Relaxed structures: CoNiGeSi

Biaxial strain was applied to CoNiGeSi in the (100) plane. Positive strain is tensile. The atoms and the rest of the lattice relaxed, so that the only stress is the imposed one.

CoNiGeSi (P21), -0.5% biaxial strain in the (100) plane, relaxed in PBE (GPAW):
{"group": "P2_1", "cell": {"a": 4.562, "b": 4.566, "c": 4.588, "beta": 90.93}, "sites": [["Co", "2a", 0.1183, 0.3559, 0.8615], ["Ge", "2a", 0.0911, 0.8457, 0.6601], ["Ni", "2a", 0.4027, 0.1395, 0.3542], ["Si", "2a", 0.4077, 0.6589, 0.1521]]}

CoNiGeSi (P21), -1% biaxial strain in the (100) plane, relaxed in PBE (GPAW):
{"group": "P2_1", "cell": {"a": 4.539, "b": 4.543, "c": 4.613, "beta": 90.97}, "sites": [["Co", "2a", 0.1169, 0.3559, 0.861], ["Ge", "2a", 0.0915, 0.8463, 0.6607], ["Ni", "2a", 0.4026, 0.1393, 0.3537], ["Si", "2a", 0.4075, 0.6585, 0.1522]]}

CoNiGeSi (P21), -1.5% biaxial strain in the (100) plane, relaxed in PBE (GPAW):
{"group": "P2_1", "cell": {"a": 4.516, "b": 4.52, "c": 4.64, "beta": 91.0}, "sites": [["Co", "2a", 0.1155, 0.3561, 0.8606], ["Ge", "2a", 0.0918, 0.8469, 0.6613], ["Ni", "2a", 0.4026, 0.1389, 0.3533], ["Si", "2a", 0.4073, 0.6581, 0.1523]]}

CoNiGeSi (P21), -1.5% biaxial strain in the (100) plane, other dimensions held, relaxed in PBE (GPAW):
{"group": "P2_1", "cell": {"a": 4.516, "b": 4.52, "c": 4.565, "beta": 90.87}, "sites": [["Co", "2a", 0.1155, 0.3546, 0.8593], ["Ge", "2a", 0.0917, 0.8464, 0.6599], ["Ni", "2a", 0.4035, 0.1409, 0.3528], ["Si", "2a", 0.4069, 0.6582, 0.1518]]}
